Computed properties of VNO (P21/c)

This crystal was built from NbNO (P21/c) by replacing Nb by V.

Method
We optimised the atoms and lattice with plane-wave r2SCAN in our DFT code, keeping the symmetry. We then ran the hybrid HSE06 (our DFT code) on the result. For comparison we relaxed it with PBEsol (our DFT code).

Computing times, on virtual CPUs of a shared AMD EPYC server
Method | k-points | One run
r2SCAN (our DFT code) | 5×5×5 | 17 s on 1 CPU
PBEsol (our DFT code) | 5×5×5 | 15 s on 1 CPU
mBJ (VASP) | 5×5×5 | not given
TASK (GPAW) | 5×5×5 | not given
B1WC (VASP) | 3×3×3 | not given
HSE06 (our DFT code) | 3×3×3 | 30 s on 1 CPU
PBEsol+DMFT (w2dynamics) | 8×8×8 | not given
One run is the wall time to compute the 12-atom cell from scratch, at fixed geometry with those k-points, plus any analysis of its bands, orbitals and charges, which differs between methods. DMFT's k-points and times are for primitive cells, which can have fewer atoms, and one run covers its bands and all the iterations of its loop.

For the thermal conductivity, force constants were fitted to randomly displaced supercells, with k-meshes of their own, for the phonons' Boltzmann equation with three-phonon, four-phonon and isotope scattering. The crystal is perfect, ordered and at its 0 K volume, and conduction and scattering by electrons are left out. With r2SCAN or PBEsol, half of about 90 measured crystals came within a fifth and nine in ten within a factor of 2, not counting the softest and most anharmonic, for which no value is given. A learned potential lacks long-range dipole forces, and is typically 10 to 25% from DFT.

Structure
The crystal is monoclinic, P21/c (No. 14), with a = 4.716 Å, b = 4.693 Å, c = 4.906 Å, β = 99.3°. Its sites are N 4e (0.063, 0.757, 0.027); O 4e (0.433, 0.318, 0.150); V 4e (0.207, 0.058, 0.277).

Stability
At 0 K, r2SCAN finds no imaginary vibration at the zone centre.

Properties
Property | Method and value
Band gap (eV) | r2SCAN gives 0.75, HSE06 gives 1.55, PBEsol gives 0.48
Formation energy (eV/atom) | r2SCAN gives −1.467, PBEsol gives −1.399
Volume per atom (Å³) | r2SCAN gives 8.93, PBEsol gives 8.78
Mean lattice thermal conductivity at 300 K (W/(m K)) | r2SCAN gives 21.1
Bulk modulus (GPa) | PBEsol gives 256

In r2SCAN the gap is indirect; the valence edge is mainly O p and N p; the conduction edge is mainly V d. BLYP+U in the program VASP disagrees on the volume per atom, giving 9.71 Å³. Dynamical mean-field theory (PBEsol+DMFT in w2dynamics; U = 5.8 eV and J = 0.64 eV on V d; a static U of 6 eV on N p and 8 eV on O p) describes the paramagnet at 600 K. Such results depend on U and J, and a gap is typically 0.6 eV off. The paramagnet is an insulator, whose states are 26% V d just below the gap and 87% just above. It has a gap of about 1.0 eV and no large unscreened d moment.